Relaxed structures: Ti

In pure Ti, one Ti atom in 36 (11-fold site) was replaced by Si or Rh. All runs used one cell of 36 atoms, in which the atoms and the lattice relaxed.

Ti (P6/mmm), relaxed in r2SCAN+SOC:
{"group": "P6/mmm", "cell": {"a": 4.569, "c": 2.823}, "sites": [["Ti", "1a", 0, 0, 0], ["Ti", "2d", "1/3", "2/3", 0.5]]}

Ti (P6/mmm), relaxed in HISS:
{"group": "P6/mmm", "cell": {"a": 4.561, "c": 2.803}, "sites": [["Ti", "1a", 0, 0, 0], ["Ti", "2d", "1/3", "2/3", 0.5]]}

Si substituting for Ti (11-fold site) in Ti (P6/mmm), 1 in 36, relaxed in r2SCAN:
{"group": "P-6m2", "cell": {"a": 9.112, "c": 8.451}, "sites": [["Si", "1a", 0, 0, 0], ["Ti", "1d", "1/3", "2/3", 0.5], ["Ti", "1e", "2/3", "1/3", 0], ["Ti", "2g", 0, 0, 0.3252], ["Ti", "2h", "1/3", "2/3", 0.1633], ["Ti", "2i", "2/3", "1/3", 0.3323], ["Ti", "3j", 0.1654, 0.3308, 0], ["Ti", "3j", 0.5001, 0.0002, 0], ["Ti", "3k", 0.3308, 0.1654, 0.5], ["Ti", "6n", 0.1698, 0.3396, 0.3369], ["Ti", "6n", 0.3272, 0.1636, 0.1651], ["Ti", "6n", 0.5012, 0.0024, 0.3336]]}

Si substituting for Ti (11-fold site) in Ti (P6/mmm), 1 in 36, relaxed in PBEsol:
{"group": "P-6m2", "cell": {"a": 9.011, "c": 8.371}, "sites": [["Si", "1b", 0, 0, 0.5], ["Ti", "1c", "1/3", "2/3", 0], ["Ti", "1f", "2/3", "1/3", 0.5], ["Ti", "2g", 0, 0, 0.1753], ["Ti", "2h", "1/3", "2/3", 0.3369], ["Ti", "2i", "2/3", "1/3", 0.1676], ["Ti", "3j", 0.3311, 0.1655, 0], ["Ti", "3k", 0.0003, 0.5001, 0.5], ["Ti", "3k", 0.1655, 0.3311, 0.5], ["Ti", "6n", 0.17, 0.3399, 0.163], ["Ti", "6n", 0.3273, 0.1636, 0.3351], ["Ti", "6n", 0.5013, 0.0026, 0.1665]]}

Si substituting for Ti (11-fold site) in Ti (P6/mmm), 1 in 36, relaxed in r2SCAN+SOC:
{"group": "P-6m2", "cell": {"a": 9.112, "c": 8.45}, "sites": [["Si", "1b", 0, 0, 0.5], ["Ti", "1c", "1/3", "2/3", 0], ["Ti", "1f", "2/3", "1/3", 0.5], ["Ti", "2g", 0, 0, 0.1746], ["Ti", "2h", "1/3", "2/3", 0.3368], ["Ti", "2i", "2/3", "1/3", 0.1676], ["Ti", "3j", 0.3313, 0.1656, 0], ["Ti", "3k", 0.1653, 0.3306, 0.5], ["Ti", "3k", 0.5, 0, 0.5], ["Ti", "6n", 0.1698, 0.3396, 0.163], ["Ti", "6n", 0.3269, 0.1634, 0.335], ["Ti", "6n", 0.5012, 0.0024, 0.1663]]}

Si substituting for Ti (11-fold site) in Ti (P6/mmm), 1 in 36, relaxed in HSE06:
{"group": "P-6m2", "cell": {"a": 9.101, "c": 8.425}, "sites": [["Si", "1d", "1/3", "2/3", 0.5], ["Ti", "1b", 0, 0, 0.5], ["Ti", "1e", "2/3", "1/3", 0], ["Ti", "2g", 0, 0, 0.1672], ["Ti", "2h", "1/3", "2/3", 0.174], ["Ti", "2i", "2/3", "1/3", 0.3364], ["Ti", "3j", 0.1678, 0.3355, 0], ["Ti", "3k", 0.002, 0.501, 0.5], ["Ti", "3k", 0.3327, 0.1664, 0.5], ["Ti", "6n", 0.1693, 0.3385, 0.3347], ["Ti", "6n", 0.3315, 0.1657, 0.1662], ["Ti", "6n", 0.5025, 0.005, 0.1634]]}

Rh substituting for Ti (11-fold site) in Ti (P6/mmm), 1 in 36, relaxed in r2SCAN:
{"group": "P3m1", "cell": {"a": 9.106, "c": 8.483}, "sites": [["Rh", "1c", "2/3", "1/3", 0.8991], ["Ti", "1a", 0, 0, 0.3266], ["Ti", "1a", 0, 0, 0.6631], ["Ti", "1a", 0, 0, 0.9908], ["Ti", "1b", "1/3", "2/3", 0.163], ["Ti", "1b", "1/3", "2/3", 0.4979], ["Ti", "1b", "1/3", "2/3", 0.8322], ["Ti", "1c", "2/3", "1/3", 0.1906], ["Ti", "1c", "2/3", "1/3", 0.5313], ["Ti", "3d", 0.0001, 0.5, 0.3321], ["Ti", "3d", 0.0006, 0.5003, 0.6629], ["Ti", "3d", 0.1666, 0.3331, 0.8294], ["Ti", "3d", 0.167, 0.3339, 0.4974], ["Ti", "3d", 0.167, 0.334, 0.1644], ["Ti", "3d", 0.3309, 0.1654, 0.491], ["Ti", "3d", 0.3338, 0.1669, 0.1585], ["Ti", "3d", 0.3438, 0.1719, 0.8201], ["Ti", "3d", 0.5013, 0.0026, 0.9999]]}

Rh substituting for Ti (11-fold site) in Ti (P6/mmm), 1 in 36, relaxed in PBEsol:
{"group": "P3m1", "cell": {"a": 9.002, "c": 8.404}, "sites": [["Rh", "1a", 0, 0, 0.1033], ["Ti", "1a", 0, 0, 0.4653], ["Ti", "1a", 0, 0, 0.8074], ["Ti", "1b", "1/3", "2/3", 0.0099], ["Ti", "1b", "1/3", "2/3", 0.337], ["Ti", "1b", "1/3", "2/3", 0.6733], ["Ti", "1c", "2/3", "1/3", 0.1678], ["Ti", "1c", "2/3", "1/3", 0.5024], ["Ti", "1c", "2/3", "1/3", 0.8382], ["Ti", "3d", 0.1626, 0.3252, 0.1804], ["Ti", "3d", 0.1665, 0.3331, 0.8427], ["Ti", "3d", 0.1679, 0.3357, 0.5095], ["Ti", "3d", 0.3301, 0.165, 0], ["Ti", "3d", 0.3331, 0.1665, 0.6678], ["Ti", "3d", 0.334, 0.167, 0.3366], ["Ti", "3d", 0.5002, 0.0004, 0.1702], ["Ti", "3d", 0.5002, 0.0004, 0.5019], ["Ti", "3d", 0.5003, 0.0006, 0.8351]]}

Rh substituting for Ti (11-fold site) in Ti (P6/mmm), 1 in 36, relaxed in r2SCAN+SOC:
{"group": "P3m1", "cell": {"a": 9.106, "c": 8.482}, "sites": [["Rh", "1a", 0, 0, 0.1009], ["Ti", "1a", 0, 0, 0.4692], ["Ti", "1a", 0, 0, 0.8095], ["Ti", "1b", "1/3", "2/3", 0.0092], ["Ti", "1b", "1/3", "2/3", 0.3368], ["Ti", "1b", "1/3", "2/3", 0.6733], ["Ti", "1c", "2/3", "1/3", 0.1679], ["Ti", "1c", "2/3", "1/3", 0.5021], ["Ti", "1c", "2/3", "1/3", 0.837], ["Ti", "3d", 0.0002, 0.5001, 0.1707], ["Ti", "3d", 0.1615, 0.323, 0.1799], ["Ti", "3d", 0.1663, 0.3327, 0.8414], ["Ti", "3d", 0.1679, 0.3358, 0.5089], ["Ti", "3d", 0.3309, 0.1654, 0.0001], ["Ti", "3d", 0.3335, 0.1668, 0.6679], ["Ti", "3d", 0.3337, 0.1669, 0.3371], ["Ti", "3d", 0.5003, 0.0006, 0.8355], ["Ti", "3d", 0.5003, 0.0006, 0.5025]]}

Rh substituting for Ti (11-fold site) in Ti (P6/mmm), 1 in 36, relaxed in HSE06:
{"group": "P3m1", "cell": {"a": 9.096, "c": 8.46}, "sites": [["Rh", "1c", "2/3", "1/3", 0.9031], ["Ti", "1a", 0, 0, 0.3268], ["Ti", "1a", 0, 0, 0.663], ["Ti", "1a", 0, 0, 0.9913], ["Ti", "1b", "1/3", "2/3", 0.1642], ["Ti", "1b", "1/3", "2/3", 0.4973], ["Ti", "1b", "1/3", "2/3", 0.8318], ["Ti", "1c", "2/3", "1/3", 0.1897], ["Ti", "1c", "2/3", "1/3", 0.5281], ["Ti", "3d", 0.0007, 0.5004, 0.3322], ["Ti", "3d", 0.0012, 0.5006, 0.6623], ["Ti", "3d", 0.1663, 0.3326, 0.8291], ["Ti", "3d", 0.1668, 0.3336, 0.164], ["Ti", "3d", 0.1669, 0.3337, 0.4971], ["Ti", "3d", 0.3315, 0.1658, 0.4915], ["Ti", "3d", 0.3352, 0.1676, 0.1593], ["Ti", "3d", 0.3465, 0.1733, 0.8204], ["Ti", "3d", 0.5, 0, 0.9998]]}

Rh substituting for Ti (11-fold site) in Ti (P6/mmm), 1 in 36, relaxed in HISS:
{"group": "P3m1", "cell": {"a": 9.097, "c": 8.423}, "sites": [["Rh", "1b", "1/3", "2/3", 0.903], ["Ti", "1a", 0, 0, 0.1645], ["Ti", "1a", 0, 0, 0.496], ["Ti", "1a", 0, 0, 0.832], ["Ti", "1b", "1/3", "2/3", 0.1901], ["Ti", "1b", "1/3", "2/3", 0.5325], ["Ti", "1c", "2/3", "1/3", 0.3267], ["Ti", "1c", "2/3", "1/3", 0.6624], ["Ti", "1c", "2/3", "1/3", 0.9919], ["Ti", "3d", 0.0008, 0.5004, 0.159], ["Ti", "3d", 0.0161, 0.508, 0.82], ["Ti", "3d", 0.1647, 0.3295, 0.6623], ["Ti", "3d", 0.1662, 0.3323, 0.9996], ["Ti", "3d", 0.1666, 0.3332, 0.3323], ["Ti", "3d", 0.3325, 0.1662, 0.1638], ["Ti", "3d", 0.3331, 0.1665, 0.4962], ["Ti", "3d", 0.3349, 0.1675, 0.8294], ["Ti", "3d", 0.5009, 0.0019, 0.4918]]}
